Computed properties of TaHf2S4Te2 (Cm)

This crystal was modelled from TaMo2S4Se2 (Cm; itself made from MoS2 by substitution) by replacing Mo by Hf, then replacing Se by Te.

Our DFT code relaxed the cell in r2SCAN+D3(BJ), with our DFT code's soft PAW datasets, plane waves to 500 eV, Gaussian smearing of 0.1 eV. A copy was also relaxed with the hybrid HSE06+D3(BJ) (our DFT code) and rVV10 (our DFT code).

Computing times, on virtual CPUs of a shared Intel Xeon server
Method | k-points | One run
r2SCAN+D3(BJ) (our DFT code) | 9×5×9 | 3.8 min on 2 CPUs
r2SCAN+D3(BJ) (VASP) | 9×5×9 | not given
rVV10 (our DFT code) | 9×5×9 | 2.7 min on 2 CPUs
MS0 (VASP) | 9×5×9 | not given
r2SCAN+rVV10 (our DFT code) | 9×5×9 | 2.8 min on 2 CPUs
HISS (our DFT code) | 9×5×9 | 3 min on 16 CPUs
HSE06+D3(BJ) (our DFT code) | 9×5×9 | 2.8 min on 12 CPUs
One run is the wall time to compute the 9-atom cell from scratch, at fixed geometry with those k-points, plus any analysis of its bands, orbitals and charges, which differs between methods.

The formation energy's elemental references include the S8 molecule. HSE06+D3(BJ) (our DFT code): In tests on layered crystals, this functional made a layer's own lattice about 1% too small, and put the layers about 3% too close. HSE06+D3(BJ) tends to make a metal's bands too wide and its moments too large, so a GGA is often nearer to measurement. The density of states is a broadened average over interpolated bands, and can be 20% or more from the value at the Fermi level itself.

data_TaHf2S4Te2
_symmetry_space_group_name_H-M 'Cm'
_symmetry_Int_Tables_number 8
_cell_length_a 18.641
_cell_length_b 3.506
_cell_length_c 6.944
_cell_angle_alpha 90
_cell_angle_beta 106.96
_cell_angle_gamma 90
loop_
_atom_site_label
_atom_site_fract_x
_atom_site_fract_y
_atom_site_fract_z
S1 0.1927 0 0.7674
S2 0.8655 0 0.7651
S3 0.5319 0 0.7502
S4 0.5821 0 0.2199
Te1 0.2459 0 0.2741
Te2 0.9237 0 0.2861
Hf1 0.0051 0 0.9863
Hf2 0.3273 0 0.9735
Ta1 0.6598 0 0.9835

Formation energy (eV/atom): r2SCAN+D3(BJ) gives −1.210, HSE06+D3(BJ) gives −1.208, rVV10 gives −1.051
Volume per atom (Å³): r2SCAN+D3(BJ) gives 24.12, HSE06+D3(BJ) gives 22.43, rVV10 gives 24.65
Density of states within 0.4 eV of E_F (states/eV per atom): r2SCAN+D3(BJ) gives 0.50, HSE06+D3(BJ) gives 0.39, rVV10 gives 0.56

It has no band gap in r2SCAN+D3(BJ), and the states at the Fermi level are mainly Ta d and Hf d. It has none in HISS or HSE06+D3(BJ) either.